MnNbBi2 (P-3m1)

This crystal was derived from MnNbSb2 (P-3m1; itself made from CrSb by substitution) by replacing Sb by Bi.

Structure relaxed by PBE in the program VASP. Relaxed separately: the machine-learned potential PET-OMat-S.

Computing times, on virtual CPUs of a shared server
Method | k-points | One run
PBE (VASP) | 10×10×6 | 4.4 min on 1 CPU
PET-OMat-S | n/a | under 1 s on 1 CPU
One run is the wall time to compute the 4-atom cell from scratch, at fixed geometry with those k-points, plus any analysis of its bands, orbitals and charges, which differs between methods.

A machine-learned potential finds that this structure, once disturbed, distorts and gains at least 67 meV per atom. The density of states is a broadened average over interpolated bands, and can be 20% or more from the value at the Fermi level itself. The formation energy's elemental references include antiferromagnetic fcc Mn. The Fermi velocity is from interpolated bands, which at times puts it 10 to 20% too low. The spins were started parallel, and another order may lie lower.

The crystal is trigonal (P-3m1). Its primitive cell in JSON:
{"lattice_angstrom": [[4.1515, 0.0, 0.0], [-2.0757, 3.5953, 0.0], [0.0, 0.0, 6.3647]], "species": ["Mn", "Nb", "Bi", "Bi"], "fractional": [[0.0, 0.0, 0.0], [0.0, 0.0, 0.5], [0.6667, 0.3333, 0.2355], [0.3333, 0.6667, 0.7645]]}

At 0 K, PET-OMat-S finds it unstable, with imaginary vibration in a supercell of 32 atoms (down to 61i cm⁻¹). In PBE it is unstable against its elements.

Property | PBE | PET-OMat-S
Formation energy (eV/atom) | 0.304 | 0.346
Spin moment per atom (μB) | 0.95 | n/a
Volume per atom (Å³) | 23.75 | 23.92
Bulk modulus (GPa) | n/a | 55
Density of states at E_F (states/eV per atom) | 0.54 | n/a
Mean Fermi velocity (10⁵ m/s) | 2.8 | n/a

It has no band gap in PBE, and the states at the Fermi level are mainly Nb d and Mn d.